Relaxed structures: PdAg3

Films of PdAg3 with (100) faces were cut to different thicknesses. Each has the bulk's composition, and bare surfaces. Indices refer to the conventional cell of the ordered crystal (Pnnm). On the hexagonal axes of the simpler crystal in which Pd and Ag aren't told apart, (100) is of the type {10-10}. The in-plane lattice was held at the bulk's, and all atoms relaxed.

PdAg3 (Pnnm), relaxed in PBE (Quantum ESPRESSO):
{"group": "Pnnm", "cell": {"a": 4.977, "b": 9.462, "c": 2.907}, "sites": [["Ag", "2a", 0, 0, 0], ["Ag", "4g", 0.1616, 0.2523, 0.5], ["Pd", "2c", 0, 0.5, 0]]}

The (100) surface of PdAg3 (Pnnm), 5.0 Å film, relaxed in PBE (Quantum ESPRESSO):
8
Lattice="9.4618 0 0 0 2.9069 0 0 0 17.0953" pbc="T T F"
Ag 0 0 6.607
Ag 2.43 1.453 7.287
Ag 7.032 1.453 7.288
Pd 4.731 0 8.112
Pd 0 1.453 8.983
Ag 2.301 0 9.807
Ag 7.161 0 9.808
Ag 4.731 1.453 10.488

The (100) surface of PdAg3 (Pnnm), 7.5 Å film, relaxed in PBE (Quantum ESPRESSO):
12
Lattice="9.4618 0 0 0 2.9069 0 0 0 19.5831" pbc="T T F"
Ag 2.447 1.453 6.611
Ag 0.044 0 7.332
Pd 4.718 0 7.398
Ag 7.088 1.453 7.941
Ag 2.348 0 9.103
Pd 0 1.453 9.792
Ag 4.731 1.453 9.792
Ag 7.114 0 10.48
Ag 2.374 1.453 11.642
Pd 4.744 0 12.185
Ag 9.418 0 12.251
Ag 7.014 1.453 12.972

The (100) surface of PdAg3 (Pnnm), 10.0 Å film, relaxed in PBE (Quantum ESPRESSO):
16
Lattice="9.4618 0 0 0 2.9069 0 0 0 22.0709" pbc="T T F"
Ag 2.454 1.453 6.578
Ag 0.033 0 7.3
Pd 4.706 0 7.452
Ag 7.078 1.453 7.965
Ag 2.328 0 9.061
Pd 9.428 1.453 9.755
Ag 4.725 1.453 9.859
Ag 7.096 0 10.518
Ag 2.365 1.453 11.553
Ag 9.456 0 12.212
Pd 4.697 0 12.316
Ag 7.058 1.453 13.01
Ag 2.347 0 14.106
Pd 9.436 1.453 14.619
Ag 4.764 1.453 14.771
Ag 7.185 0 15.493
